Relaxed structures: Cu2Al3

In Cu2Al3, one Al atom in 18 (6-fold site) was replaced by Ga, In or Sn. All runs used one cell of 30 atoms, in which the atoms and the lattice relaxed.

Cu2Al3 (P-3m1), relaxed in BEEF-vdW (VASP):
{"group": "P-3m1", "cell": {"a": 4.151, "c": 5.062}, "sites": [["Al", "1a", 0, 0, 0], ["Al", "2d", "1/3", "2/3", 0.6487], ["Cu", "2d", "1/3", "2/3", 0.1606]]}

Ga substituting for Al (6-fold site) in Cu2Al3 (P-3m1), 1 in 18, relaxed in r2SCAN (our DFT code):
{"group": "P-31m", "cell": {"a": 7.1, "c": 10.0}, "sites": [["Al", "1b", 0, 0, 0.5], ["Al", "2c", "1/3", "2/3", 0], ["Al", "2d", "1/3", "2/3", 0.5], ["Al", "6k", 0, 0.3331, 0.6748], ["Al", "6k", 0, 0.3342, 0.1754], ["Cu", "6k", 0, 0.3333, 0.4201], ["Cu", "6k", 0, 0.3333, 0.9195], ["Ga", "1a", 0, 0, 0]]}

Ga substituting for Al (6-fold site) in Cu2Al3 (P-3m1), 1 in 18, relaxed in PBEsol (our DFT code):
{"group": "P-31m", "cell": {"a": 7.095, "c": 9.98}, "sites": [["Al", "1b", 0, 0, 0.5], ["Al", "2c", "1/3", "2/3", 0], ["Al", "2d", "1/3", "2/3", 0.5], ["Al", "6k", 0, 0.3331, 0.3245], ["Al", "6k", 0, 0.334, 0.8241], ["Cu", "6k", 0, 0.3333, 0.5789], ["Cu", "6k", 0, 0.3334, 0.0794], ["Ga", "1a", 0, 0, 0]]}

Ga substituting for Al (6-fold site) in Cu2Al3 (P-3m1), 1 in 18, relaxed in BEEF-vdW (VASP):
{"group": "P-31m", "cell": {"a": 7.198, "c": 10.145}, "sites": [["Al", "1b", 0, 0, 0.5], ["Al", "2c", "1/3", "2/3", 0], ["Al", "2d", "1/3", "2/3", 0.5], ["Al", "6k", 0, 0.3329, 0.3245], ["Al", "6k", 0, 0.3346, 0.8239], ["Cu", "6k", 0, 0.3335, 0.58], ["Cu", "6k", 0, 0.3344, 0.0808], ["Ga", "1a", 0, 0, 0]]}

Ga substituting for Al (6-fold site) in Cu2Al3 (P-3m1), 1 in 18, relaxed in HSE06 (our DFT code):
{"group": "P-31m", "cell": {"a": 7.152, "c": 10.034}, "sites": [["Al", "1b", 0, 0, 0.5], ["Al", "2c", "1/3", "2/3", 0], ["Al", "2d", "1/3", "2/3", 0.5], ["Al", "6k", 0, 0.3333, 0.3242], ["Al", "6k", 0, 0.3338, 0.8236], ["Cu", "6k", 0, 0.3332, 0.5786], ["Cu", "6k", 0, 0.334, 0.0792], ["Ga", "1a", 0, 0, 0]]}

In substituting for Al (6-fold site) in Cu2Al3 (P-3m1), 1 in 18, relaxed in r2SCAN (our DFT code):
{"group": "P-31m", "cell": {"a": 7.16, "c": 10.01}, "sites": [["Al", "1b", 0, 0, 0.5], ["Al", "2c", "1/3", "2/3", 0], ["Al", "2d", "1/3", "2/3", 0.5], ["Al", "6k", 0, 0.3333, 0.326], ["Al", "6k", 0, 0.3352, 0.8232], ["Cu", "6k", 0, 0.3326, 0.5792], ["Cu", "6k", 0, 0.3441, 0.083], ["In", "1a", 0, 0, 0]]}

In substituting for Al (6-fold site) in Cu2Al3 (P-3m1), 1 in 18, relaxed in PBEsol (our DFT code):
{"group": "P-31m", "cell": {"a": 7.155, "c": 9.986}, "sites": [["Al", "1b", 0, 0, 0.5], ["Al", "2c", "1/3", "2/3", 0], ["Al", "2d", "1/3", "2/3", 0.5], ["Al", "6k", 0, 0.3335, 0.6746], ["Al", "6k", 0, 0.3345, 0.1773], ["Cu", "6k", 0, 0.3325, 0.4218], ["Cu", "6k", 0, 0.3445, 0.918], ["In", "1a", 0, 0, 0]]}

In substituting for Al (6-fold site) in Cu2Al3 (P-3m1), 1 in 18, relaxed in BEEF-vdW (VASP):
{"group": "P-31m", "cell": {"a": 7.262, "c": 10.152}, "sites": [["Al", "1b", 0, 0, 0.5], ["Al", "2c", "1/3", "2/3", 0], ["Al", "2d", "1/3", "2/3", 0.5], ["Al", "6k", 0, 0.3333, 0.3254], ["Al", "6k", 0, 0.3347, 0.8224], ["Cu", "6k", 0, 0.3326, 0.5793], ["Cu", "6k", 0, 0.3454, 0.0833], ["In", "1a", 0, 0, 0]]}

In substituting for Al (6-fold site) in Cu2Al3 (P-3m1), 1 in 18, relaxed in HSE06 (our DFT code):
{"group": "P-31m", "cell": {"a": 7.212, "c": 10.039}, "sites": [["Al", "1b", 0, 0, 0.5], ["Al", "2c", "1/3", "2/3", 0], ["Al", "2d", "1/3", "2/3", 0.5], ["Al", "6k", 0, 0.3332, 0.6752], ["Al", "6k", 0, 0.3351, 0.1778], ["Cu", "6k", 0, 0.3326, 0.4221], ["Cu", "6k", 0, 0.3444, 0.9185], ["In", "1a", 0, 0, 0]]}

Sn substituting for Al (6-fold site) in Cu2Al3 (P-3m1), 1 in 18, relaxed in r2SCAN (our DFT code):
{"group": "P-31m", "cell": {"a": 7.163, "c": 10.043}, "sites": [["Al", "1b", 0, 0, 0.5], ["Al", "2c", "1/3", "2/3", 0], ["Al", "2d", "1/3", "2/3", 0.5], ["Al", "6k", 0, 0.3335, 0.3269], ["Al", "6k", 0, 0.3364, 0.8217], ["Cu", "6k", 0, 0.3319, 0.5791], ["Cu", "6k", 0, 0.3445, 0.0845], ["Sn", "1a", 0, 0, 0]]}

Sn substituting for Al (6-fold site) in Cu2Al3 (P-3m1), 1 in 18, relaxed in PBEsol (our DFT code):
{"group": "P-31m", "cell": {"a": 7.16, "c": 10.031}, "sites": [["Al", "1b", 0, 0, 0.5], ["Al", "2c", "1/3", "2/3", 0], ["Al", "2d", "1/3", "2/3", 0.5], ["Al", "6k", 0, 0.3336, 0.3262], ["Al", "6k", 0, 0.3357, 0.8213], ["Cu", "6k", 0, 0.3319, 0.5779], ["Cu", "6k", 0, 0.3454, 0.0834], ["Sn", "1a", 0, 0, 0]]}

Sn substituting for Al (6-fold site) in Cu2Al3 (P-3m1), 1 in 18, relaxed in BEEF-vdW (VASP):
{"group": "P-31m", "cell": {"a": 7.267, "c": 10.204}, "sites": [["Al", "1b", 0, 0, 0.5], ["Al", "2c", "1/3", "2/3", 0], ["Al", "2d", "1/3", "2/3", 0.5], ["Al", "6k", 0, 0.3337, 0.3263], ["Al", "6k", 0, 0.3351, 0.8212], ["Cu", "6k", 0, 0.3319, 0.5791], ["Cu", "6k", 0, 0.3468, 0.0848], ["Sn", "1a", 0, 0, 0]]}

Sn substituting for Al (6-fold site) in Cu2Al3 (P-3m1), 1 in 18, relaxed in HSE06 (our DFT code):
{"group": "P-31m", "cell": {"a": 7.214, "c": 10.095}, "sites": [["Al", "1b", 0, 0, 0.5], ["Al", "2c", "1/3", "2/3", 0], ["Al", "2d", "1/3", "2/3", 0.5], ["Al", "6k", 0, 0.3336, 0.3257], ["Al", "6k", 0, 0.3361, 0.8206], ["Cu", "6k", 0, 0.3317, 0.5777], ["Cu", "6k", 0, 0.3453, 0.083], ["Sn", "1a", 0, 0, 0]]}
